Relaxed structures: InGaTe3

In InGaTe3, every In atom was replaced by Al or Sb. Each began in the structure of InGaTe3, and the atoms and the lattice relaxed within its symmetry.

InGaTe3 (P21/m), relaxed in r2SCAN+D3(BJ) (our DFT code):
{"group": "P2_1/m", "cell": {"a": 7.307, "b": 4.181, "c": 11.487, "beta": 102.77}, "sites": [["Ga", "2e", 0.4084, 0.25, 0.2159], ["In", "2e", 0.047, 0.75, 0.2866], ["Te", "2e", 0.2267, 0.75, 0.7168], ["Te", "2e", 0.2405, 0.75, 0.0891], ["Te", "2e", 0.2875, 0.25, 0.4171]]}

InGaTe3 (P21/m), relaxed in LDA (GPAW):
{"group": "P2_1/m", "cell": {"a": 7.302, "b": 4.18, "c": 10.882, "beta": 109.35}, "sites": [["Ga", "2e", 0.4007, 0.25, 0.223], ["In", "2e", 0.0474, 0.75, 0.2939], ["Te", "2e", 0.2107, 0.75, 0.0862], ["Te", "2e", 0.2223, 0.75, 0.7088], ["Te", "2e", 0.3061, 0.25, 0.438]]}

InGaTe3 (P21/m), relaxed in r2SCAN+rVV10 (our DFT code):
{"group": "P2_1/m", "cell": {"a": 7.31, "b": 4.181, "c": 11.436, "beta": 102.89}, "sites": [["Ga", "2e", 0.4095, 0.25, 0.2161], ["In", "2e", 0.0483, 0.75, 0.2869], ["Te", "2e", 0.2252, 0.75, 0.7159], ["Te", "2e", 0.241, 0.75, 0.0884], ["Te", "2e", 0.2891, 0.25, 0.4184]]}

AlGaTe3 (P21/m), unstable to distortion according to a learned potential, relaxed in rVV10 (our DFT code):
{"group": "P2_1/m", "cell": {"a": 7.13, "b": 4.085, "c": 11.36, "beta": 99.26}, "sites": [["Al", "2e", 0.0755, 0.75, 0.2866], ["Ga", "2e", 0.4359, 0.25, 0.2075], ["Te", "2e", 0.189, 0.75, 0.7169], ["Te", "2e", 0.244, 0.75, 0.0843], ["Te", "2e", 0.2879, 0.25, 0.4146]]}

AlGaTe3 (P21/m), unstable to distortion according to a learned potential, relaxed in r2SCAN+rVV10 (our DFT code):
{"group": "P2_1/m", "cell": {"a": 6.971, "b": 4.01, "c": 11.506, "beta": 95.92}, "sites": [["Al", "2e", 0.0668, 0.75, 0.2894], ["Ga", "2e", 0.4325, 0.25, 0.2116], ["Te", "2e", 0.1977, 0.75, 0.7255], ["Te", "2e", 0.2573, 0.75, 0.0933], ["Te", "2e", 0.2731, 0.25, 0.4113]]}

AlGaTe3 (P21/m), unstable to distortion according to a learned potential, relaxed in HSE06+D3(BJ) (our DFT code):
{"group": "P2_1/m", "cell": {"a": 6.86, "b": 3.958, "c": 10.955, "beta": 97.4}, "sites": [["Al", "2e", 0.0656, 0.75, 0.2936], ["Ga", "2e", 0.424, 0.25, 0.2104], ["Te", "2e", 0.2008, 0.75, 0.7237], ["Te", "2e", 0.2412, 0.75, 0.0859], ["Te", "2e", 0.2777, 0.25, 0.4214]]}

AlGaTe3 (P21/m), unstable to distortion according to a learned potential, relaxed in LDA (CP2K):
{"group": "P2_1/m", "cell": {"a": 6.953, "b": 3.986, "c": 11.159, "beta": 99.74}, "sites": [["Al", "2e", 0.069, 0.75, 0.2891], ["Ga", "2e", 0.4265, 0.25, 0.2102], ["Te", "2e", 0.196, 0.75, 0.718], ["Te", "2e", 0.2364, 0.75, 0.0872], ["Te", "2e", 0.2862, 0.25, 0.4163]]}

SbGaTe3 (P21/m), relaxed in r2SCAN+D3(BJ) (our DFT code):
{"group": "P2_1/m", "cell": {"a": 8.579, "b": 4.301, "c": 9.128, "beta": 106.55}, "sites": [["Ga", "2e", 0.2041, 0.75, 0.8093], ["Sb", "2e", 0.2849, 0.75, 0.3282], ["Te", "2e", 0.0833, 0.25, 0.4014], ["Te", "2e", 0.2406, 0.25, 0.9791], ["Te", "2e", 0.4317, 0.75, 0.6518]]}

SbGaTe3 (P21/m), relaxed in rVV10 (our DFT code):
{"group": "P2_1/m", "cell": {"a": 8.736, "b": 4.402, "c": 9.267, "beta": 107.68}, "sites": [["Ga", "2e", 0.2088, 0.75, 0.813], ["Sb", "2e", 0.2814, 0.75, 0.3282], ["Te", "2e", 0.0829, 0.25, 0.4037], ["Te", "2e", 0.2417, 0.25, 0.985], ["Te", "2e", 0.4375, 0.75, 0.6571]]}

SbGaTe3 (P21/m), relaxed in LDA (GPAW):
{"group": "P2_1/m", "cell": {"a": 8.426, "b": 4.265, "c": 8.856, "beta": 108.19}, "sites": [["Ga", "2e", 0.2105, 0.75, 0.8086], ["Sb", "2e", 0.2781, 0.75, 0.3203], ["Te", "2e", 0.086, 0.25, 0.4106], ["Te", "2e", 0.2372, 0.25, 0.9845], ["Te", "2e", 0.4419, 0.75, 0.6567]]}

SbGaTe3 (P21/m), relaxed in r2SCAN+rVV10 (our DFT code):
{"group": "P2_1/m", "cell": {"a": 8.58, "b": 4.306, "c": 9.131, "beta": 106.72}, "sites": [["Ga", "2e", 0.2047, 0.75, 0.8089], ["Sb", "2e", 0.2843, 0.75, 0.3278], ["Te", "2e", 0.0835, 0.25, 0.4022], ["Te", "2e", 0.2409, 0.25, 0.9789], ["Te", "2e", 0.4324, 0.75, 0.6518]]}

SbGaTe3 (P21/m), relaxed in HSE06+D3(BJ) (our DFT code):
{"group": "P2_1/m", "cell": {"a": 8.381, "b": 4.258, "c": 8.879, "beta": 107.2}, "sites": [["Ga", "2e", 0.2078, 0.75, 0.8097], ["Sb", "2e", 0.2798, 0.75, 0.3204], ["Te", "2e", 0.0859, 0.25, 0.4057], ["Te", "2e", 0.2391, 0.25, 0.9835], ["Te", "2e", 0.4357, 0.75, 0.6515]]}
